Relaxed structures: Ge3Si2C

One point defect at a time was put into Ge3Si2C: C vacancy; C-on-Si antisite (site 1 of 2); Ge vacancy (next to 3 Ge and 1 Si). The perfect cell has 24 atoms. Its lattice was held, and the atoms relaxed.

Ge3Si2C (P3m1), relaxed in LDA (GPAW):
{"group": "P3m1", "cell": {"a": 3.677, "c": 9.142}, "sites": [["C", "1b", "1/3", "2/3", 0.4147], ["Ge", "1a", 0, 0, 0.0899], ["Ge", "1b", "1/3", "2/3", 0.1986], ["Ge", "1c", "2/3", "1/3", 0.477], ["Si", "1a", 0, 0, 0.8309], ["Si", "1c", "2/3", "1/3", 0.739]]}

A neutral C vacancy in Ge3Si2C (P3m1), 24-atom cell, relaxed in r2SCAN (VASP):
{"group": "P3m1", "cell": {"a": 7.435, "c": 9.176}, "sites": [["C", "3d", 0.0143, 0.5072, 0.5953], ["Ge", "1a", 0, 0, 0.6606], ["Ge", "1b", "1/3", "2/3", 0.9201], ["Ge", "1c", "2/3", "1/3", 0.5237], ["Ge", "3d", 0.1794, 0.3588, 0.5364], ["Ge", "3d", 0.2994, 0.1497, 0.9051], ["Ge", "3d", 0.5002, 0.0003, 0.8121], ["Si", "1b", "1/3", "2/3", 0.1797], ["Si", "1c", "2/3", "1/3", 0.2543], ["Si", "3d", 0.1663, 0.3325, 0.2707], ["Si", "3d", 0.3277, 0.1638, 0.1721]]}

A neutral C vacancy in Ge3Si2C (P3m1), 24-atom cell, relaxed in PBE (VASP):
{"group": "P3m1", "cell": {"a": 7.5, "c": 9.267}, "sites": [["C", "3d", 0.0152, 0.5076, 0.5956], ["Ge", "1a", 0, 0, 0.6575], ["Ge", "1b", "1/3", "2/3", 0.9203], ["Ge", "1c", "2/3", "1/3", 0.5236], ["Ge", "3d", 0.1804, 0.3609, 0.5365], ["Ge", "3d", 0.2927, 0.1463, 0.9056], ["Ge", "3d", 0.5008, 0.0016, 0.8118], ["Si", "1b", "1/3", "2/3", 0.1798], ["Si", "1c", "2/3", "1/3", 0.2534], ["Si", "3d", 0.1665, 0.3329, 0.2706], ["Si", "3d", 0.3274, 0.1637, 0.1731]]}

A neutral C vacancy in Ge3Si2C (P3m1), 24-atom cell, relaxed in LDA (GPAW):
{"group": "P3m1", "cell": {"a": 7.355, "c": 9.142}, "sites": [["C", "3d", 0.0114, 0.5057, 0.5962], ["Ge", "1a", 0, 0, 0.6547], ["Ge", "1b", "1/3", "2/3", 0.9185], ["Ge", "1c", "2/3", "1/3", 0.524], ["Ge", "3d", 0.1799, 0.3599, 0.537], ["Ge", "3d", 0.2807, 0.1403, 0.9048], ["Ge", "3d", 0.5032, 0.0065, 0.8132], ["Si", "1b", "1/3", "2/3", 0.1781], ["Si", "1c", "2/3", "1/3", 0.2546], ["Si", "3d", 0.1663, 0.3326, 0.272], ["Si", "3d", 0.3273, 0.1636, 0.1715]]}

A neutral C-on-Si antisite (site 1 of 2) in Ge3Si2C (P3m1), 24-atom cell, relaxed in r2SCAN (VASP):
{"group": "P3m1", "cell": {"a": 7.435, "c": 9.176}, "sites": [["C", "1a", 0, 0, 0.2576], ["C", "1b", "1/3", "2/3", 0.5956], ["C", "3d", 0.3319, 0.1659, 0.5788], ["Ge", "1a", 0, 0, 0.4983], ["Ge", "1b", "1/3", "2/3", 0.8179], ["Ge", "1c", "2/3", "1/3", 0.9014], ["Ge", "3d", 0.1624, 0.3248, 0.9173], ["Ge", "3d", 0.3282, 0.1641, 0.7975], ["Ge", "3d", 0.5005, 0.001, 0.5208], ["Si", "1c", "2/3", "1/3", 0.1667], ["Si", "3d", 0.0006, 0.5003, 0.2575], ["Si", "3d", 0.1469, 0.2938, 0.1822]]}

A neutral C-on-Si antisite (site 1 of 2) in Ge3Si2C (P3m1), 24-atom cell, relaxed in PBE (VASP):
{"group": "P3m1", "cell": {"a": 7.5, "c": 9.267}, "sites": [["C", "1a", 0, 0, 0.2576], ["C", "1b", "1/3", "2/3", 0.5948], ["C", "3d", 0.3327, 0.1663, 0.5779], ["Ge", "1a", 0, 0, 0.4984], ["Ge", "1b", "1/3", "2/3", 0.8155], ["Ge", "1c", "2/3", "1/3", 0.9026], ["Ge", "3d", 0.1623, 0.3246, 0.9188], ["Ge", "3d", 0.3279, 0.164, 0.7953], ["Ge", "3d", 0.5007, 0.0014, 0.5211], ["Si", "1c", "2/3", "1/3", 0.1678], ["Si", "3d", 0.0008, 0.5004, 0.2575], ["Si", "3d", 0.1465, 0.2929, 0.1838]]}

A neutral C-on-Si antisite (site 1 of 2) in Ge3Si2C (P3m1), 24-atom cell, relaxed in LDA (GPAW):
{"group": "P3m1", "cell": {"a": 7.355, "c": 9.142}, "sites": [["C", "1a", 0, 0, 0.2602], ["C", "1b", "1/3", "2/3", 0.5949], ["C", "3d", 0.3306, 0.1653, 0.5768], ["Ge", "1a", 0, 0, 0.4979], ["Ge", "1b", "1/3", "2/3", 0.8165], ["Ge", "1c", "2/3", "1/3", 0.9009], ["Ge", "3d", 0.1621, 0.3242, 0.9194], ["Ge", "3d", 0.3271, 0.1635, 0.7948], ["Ge", "3d", 0.5002, 0.0005, 0.5211], ["Si", "1c", "2/3", "1/3", 0.1661], ["Si", "3d", 0.0016, 0.5008, 0.2581], ["Si", "3d", 0.146, 0.2919, 0.1842]]}

A neutral Ge vacancy (next to 3 Ge and 1 Si) in Ge3Si2C (P3m1), 24-atom cell, relaxed in r2SCAN (VASP):
{"group": "P3m1", "cell": {"a": 7.435, "c": 9.176}, "sites": [["C", "1c", "2/3", "1/3", 0.5869], ["C", "3d", 0.1633, 0.3266, 0.5899], ["Ge", "1b", "1/3", "2/3", 0.5268], ["Ge", "1c", "2/3", "1/3", 0.8043], ["Ge", "3d", 0.0026, 0.5013, 0.9092], ["Ge", "3d", 0.1489, 0.2978, 0.8076], ["Ge", "3d", 0.331, 0.1655, 0.5198], ["Si", "1a", 0, 0, 0.1576], ["Si", "1b", "1/3", "2/3", 0.2603], ["Si", "3d", 0.3267, 0.1634, 0.2548], ["Si", "3d", 0.5004, 0.0008, 0.17]]}

A neutral Ge vacancy (next to 3 Ge and 1 Si) in Ge3Si2C (P3m1), 24-atom cell, relaxed in PBE (VASP):
{"group": "P3m1", "cell": {"a": 7.5, "c": 9.267}, "sites": [["C", "1c", "2/3", "1/3", 0.5869], ["C", "3d", 0.1629, 0.3258, 0.5904], ["Ge", "1b", "1/3", "2/3", 0.53], ["Ge", "1c", "2/3", "1/3", 0.8014], ["Ge", "3d", 0.0109, 0.5055, 0.9118], ["Ge", "3d", 0.1383, 0.2765, 0.8066], ["Ge", "3d", 0.329, 0.1645, 0.5186], ["Si", "1a", 0, 0, 0.1457], ["Si", "1b", "1/3", "2/3", 0.2634], ["Si", "3d", 0.3215, 0.1608, 0.2536], ["Si", "3d", 0.5007, 0.0014, 0.173]]}

A neutral Ge vacancy (next to 3 Ge and 1 Si) in Ge3Si2C (P3m1), 24-atom cell, relaxed in LDA (GPAW):
{"group": "P3m1", "cell": {"a": 7.355, "c": 9.142}, "sites": [["C", "1c", "2/3", "1/3", 0.586], ["C", "3d", 0.1627, 0.3254, 0.5909], ["Ge", "1b", "1/3", "2/3", 0.533], ["Ge", "1c", "2/3", "1/3", 0.802], ["Ge", "3d", 0.0134, 0.5067, 0.9112], ["Ge", "3d", 0.135, 0.27, 0.808], ["Ge", "3d", 0.3288, 0.1644, 0.519], ["Si", "1a", 0, 0, 0.1342], ["Si", "1b", "1/3", "2/3", 0.2666], ["Si", "3d", 0.3172, 0.1586, 0.2545], ["Si", "3d", 0.5011, 0.0022, 0.1724]]}
